Relaxed structures: Mg4Pt2PdAu

Films of Mg4Pt2PdAu with (10-10) faces were cut to different thicknesses. Each has the bulk's composition, and bare surfaces. Indices refer to the conventional cell of the ordered crystal (R-3m). On the cubic axes of the simpler crystal in which Pd and Au aren't told apart, (10-10) is of the type {211}. The in-plane lattice was held at the bulk's, and all atoms relaxed.

The (10-10) surface of Mg4Pt2PdAu (R-3m), 3.9 Å film, relaxed in r2SCAN:
24
Lattice="22.0184 0 0 0 4.4892 0 0 0 15.5836" pbc="T T F"
Mg 4.481 2.245 6.278
Mg 15.473 2.245 6.309
Mg 10.164 2.245 6.454
Mg 21.151 2.245 6.491
Au 18.446 2.245 6.586
Pd 7.489 2.245 6.672
Pt 12.926 2.245 6.937
Pt 1.898 2.245 6.974
Mg 6.497 0 7.735
Mg 0.842 0 7.848
Au 3.67 0 7.792
Pt 9.188 0 7.758
Mg 11.918 0 7.816
Pd 14.679 0 7.792
Mg 17.439 0 7.767
Pt 20.17 0 7.826
Pt 5.442 2.245 8.61
Pt 16.432 2.245 8.646
Pd 21.869 2.245 8.912
Au 10.912 2.245 8.998
Mg 8.207 2.245 9.093
Mg 19.194 2.245 9.13
Mg 2.859 2.245 9.305
Mg 13.885 2.245 9.275

The (10-10) surface of Mg4Pt2PdAu (R-3m), 3.9 Å film, relaxed in PBEsol:
24
Lattice="21.9477 0 0 0 4.4749 0 0 0 15.5836" pbc="T T F"
Mg 4.495 2.237 6.242
Mg 15.421 2.237 6.292
Mg 10.123 2.237 6.413
Mg 21.12 2.237 6.438
Au 18.437 2.237 6.642
Pd 7.477 2.237 6.719
Pt 1.934 2.237 6.985
Pt 12.888 2.237 6.955
Mg 6.469 0 7.739
Mg 0.847 0 7.845
Au 3.658 0 7.792
Pt 9.156 0 7.79
Mg 11.883 0 7.827
Pd 14.632 0 7.792
Mg 17.38 0 7.757
Pt 20.108 0 7.794
Pt 5.382 2.237 8.598
Pt 16.375 2.237 8.629
Au 10.827 2.237 8.941
Pd 21.786 2.237 8.864
Mg 8.143 2.237 9.145
Mg 19.141 2.237 9.171
Mg 2.821 2.237 9.341
Mg 13.842 2.237 9.292

The (10-10) surface of Mg4Pt2PdAu (R-3m), 5.2 Å film, relaxed in r2SCAN:
32
Lattice="22.0184 0 0 0 4.4892 0 0 0 16.8754" pbc="T T F"
Mg 4.658 2.245 6.472
Mg 10.144 2.245 6.627
Mg 15.55 2.245 6.556
Mg 21.226 2.245 6.591
Au 18.524 2.245 6.731
Pt 1.943 2.245 6.767
Pd 7.474 2.245 6.756
Pt 12.908 2.245 6.773
Mg 0.901 0 7.644
Au 3.673 0 7.579
Mg 6.471 0 7.638
Mg 11.916 0 7.621
Mg 17.363 0 7.591
Pd 14.673 0 7.743
Pt 20.209 0 7.811
Pt 9.194 0 7.86
Pt 5.485 2.245 9.016
Pd 0.005 2.245 9.132
Pt 16.488 2.245 9.064
Mg 8.208 2.245 9.238
Mg 13.778 2.245 9.232
Mg 2.763 2.245 9.254
Au 11.005 2.245 9.296
Mg 19.334 2.245 9.284
Pt 1.771 0 10.103
Pd 7.205 0 10.12
Pt 12.736 0 10.108
Au 18.173 0 10.144
Mg 4.535 0 10.249
Mg 15.471 0 10.285
Mg 21.148 0 10.32
Mg 10.021 0 10.404

The (10-10) surface of Mg4Pt2PdAu (R-3m), 5.2 Å film, relaxed in PBEsol:
32
Lattice="21.9477 0 0 0 4.4749 0 0 0 16.8754" pbc="T T F"
Mg 4.642 2.237 6.47
Mg 15.498 2.237 6.55
Mg 10.107 2.237 6.59
Mg 21.161 2.237 6.568
Pt 1.958 2.237 6.792
Pd 7.467 2.237 6.791
Pt 12.878 2.237 6.804
Au 18.477 2.237 6.761
Mg 0.88 0 7.62
Au 3.645 0 7.634
Mg 6.43 0 7.616
Mg 11.858 0 7.599
Mg 17.292 0 7.576
Pd 14.606 0 7.771
Pt 20.126 0 7.818
Pt 9.147 0 7.859
Pt 5.485 2.237 9.016
Pd 0.026 2.237 9.105
Pt 16.454 2.237 9.058
Au 10.986 2.237 9.241
Mg 2.774 2.237 9.276
Mg 8.202 2.237 9.259
Mg 13.752 2.237 9.256
Mg 19.287 2.237 9.3
Pt 1.754 0 10.072
Pd 7.165 0 10.085
Pt 12.673 0 10.083
Au 18.102 0 10.115
Mg 4.524 0 10.285
Mg 15.418 0 10.308
Mg 21.081 0 10.326
Mg 9.99 0 10.405

The (10-10) surface of Mg4Pt2PdAu (R-3m), 6.5 Å film, relaxed in r2SCAN:
40
Lattice="22.0184 0 0 0 4.4892 0 0 0 18.1672" pbc="T T F"
Mg 4.635 2.245 6.516
Mg 10.143 2.245 6.464
Mg 15.568 2.245 6.514
Mg 21.213 2.245 6.51
Au 18.452 2.245 6.583
Pd 7.436 2.245 6.723
Pt 12.911 2.245 6.704
Pt 1.907 2.245 6.78
Au 3.698 0 7.734
Mg 11.975 0 7.676
Mg 17.431 0 7.741
Pt 20.209 0 7.718
Mg 0.918 0 7.776
Mg 6.513 0 7.784
Pt 9.232 0 7.784
Pd 14.713 0 7.756
Mg 19.296 2.245 9.015
Pd 0 2.245 9.084
Pt 5.527 2.245 9.086
Mg 8.252 2.245 9.09
Au 11.009 2.245 9.084
Mg 13.767 2.245 9.077
Pt 16.491 2.245 9.081
Mg 2.722 2.245 9.152
Pt 1.809 0 10.45
Mg 4.587 0 10.426
Pd 7.306 0 10.412
Pt 12.786 0 10.383
Mg 15.505 0 10.383
Au 18.321 0 10.433
Mg 21.1 0 10.391
Mg 10.043 0 10.491
Pd 14.582 2.245 11.444
Pt 20.111 2.245 11.387
Pt 9.107 2.245 11.463
Au 3.566 2.245 11.584
Mg 0.806 2.245 11.657
Mg 6.451 2.245 11.653
Mg 11.876 2.245 11.703
Mg 17.384 2.245 11.651

The (10-10) surface of Mg4Pt2PdAu (R-3m), 6.5 Å film, relaxed in PBEsol:
40
Lattice="21.9477 0 0 0 4.4749 0 0 0 18.1672" pbc="T T F"
Mg 4.63 2.237 6.506
Mg 10.113 2.237 6.456
Mg 15.525 2.237 6.511
Mg 21.155 2.237 6.504
Au 18.404 2.237 6.593
Pd 7.426 2.237 6.734
Pt 12.876 2.237 6.711
Pt 1.919 2.237 6.788
Au 3.675 0 7.744
Mg 11.931 0 7.681
Mg 17.369 0 7.74
Pt 20.134 0 7.714
Mg 0.911 0 7.782
Mg 6.485 0 7.782
Pt 9.195 0 7.788
Pd 14.654 0 7.765
Mg 19.233 2.237 9.013
Pd 0 2.237 9.084
Pt 5.505 2.237 9.081
Mg 8.223 2.237 9.092
Au 10.974 2.237 9.084
Mg 13.724 2.237 9.076
Pt 16.443 2.237 9.086
Mg 2.715 2.237 9.155
Mg 4.578 0 10.427
Pd 7.294 0 10.402
Pt 12.752 0 10.379
Mg 15.462 0 10.385
Au 18.272 0 10.423
Mg 21.037 0 10.385
Pt 1.814 0 10.454
Mg 10.016 0 10.487
Pd 14.522 2.237 11.434
Pt 20.029 2.237 11.379
Pt 9.072 2.237 11.456
Au 3.544 2.237 11.574
Mg 0.792 2.237 11.663
Mg 6.423 2.237 11.656
Mg 11.834 2.237 11.711
Mg 17.317 2.237 11.661
